Relaxed structures: Na3GdBr6

A uniaxial stress strained Na3GdBr6 along [0001]. Positive strain is tensile. The atoms and the rest of the lattice relaxed, so that the only stress is the imposed one.

Na3GdBr6 (R3), -0.75% uniaxial strain along [0001], spin-polarized, relaxed in PBE (VASP):
{"group": "R3", "cell": {"a": 7.48, "c": 20.045}, "sites": [["Br", "9b", 0.0315, 0.3373, 0.0773], ["Br", "9b", 0.0365, 0.6698, 0.5803], ["Gd", "3a", 0, 0, 0.0027], ["Na", "3a", 0, 0, 0.3129], ["Na", "3a", 0, 0, 0.511], ["Na", "3a", 0, 0, 0.8061]]}

Na3GdBr6 (R3), +0.75% uniaxial strain along [0001], spin-polarized, relaxed in PBE (VASP):
{"group": "R3", "cell": {"a": 7.446, "c": 20.348}, "sites": [["Br", "9b", 0.0033, 0.7025, 0.086], ["Br", "9b", 0.0035, 0.3639, 0.2566], ["Gd", "3a", 0, 0, 0.9979], ["Na", "3a", 0, 0, 0.1926], ["Na", "3a", 0, 0, 0.4899], ["Na", "3a", 0, 0, 0.6864]]}

Na3GdBr6 (R3), +1.5% uniaxial strain along [0001], spin-polarized, relaxed in PBE (VASP):
{"group": "R3", "cell": {"a": 7.427, "c": 20.499}, "sites": [["Br", "9b", 0.0301, 0.3366, 0.0764], ["Br", "9b", 0.0354, 0.6701, 0.5808], ["Gd", "3a", 0, 0, 0.0018], ["Na", "3a", 0, 0, 0.3141], ["Na", "3a", 0, 0, 0.5096], ["Na", "3a", 0, 0, 0.808]]}

Na3GdBr6 (R3), +1.5% uniaxial strain along [0001], other dimensions held, spin-polarized, relaxed in PBE (VASP):
{"group": "R3", "cell": {"a": 7.461, "c": 20.499}, "sites": [["Br", "9b", 0.0028, 0.364, 0.257], ["Br", "9b", 0.0036, 0.7031, 0.0858], ["Gd", "3a", 0, 0, 0.9981], ["Na", "3a", 0, 0, 0.1924], ["Na", "3a", 0, 0, 0.4899], ["Na", "3a", 0, 0, 0.6861]]}
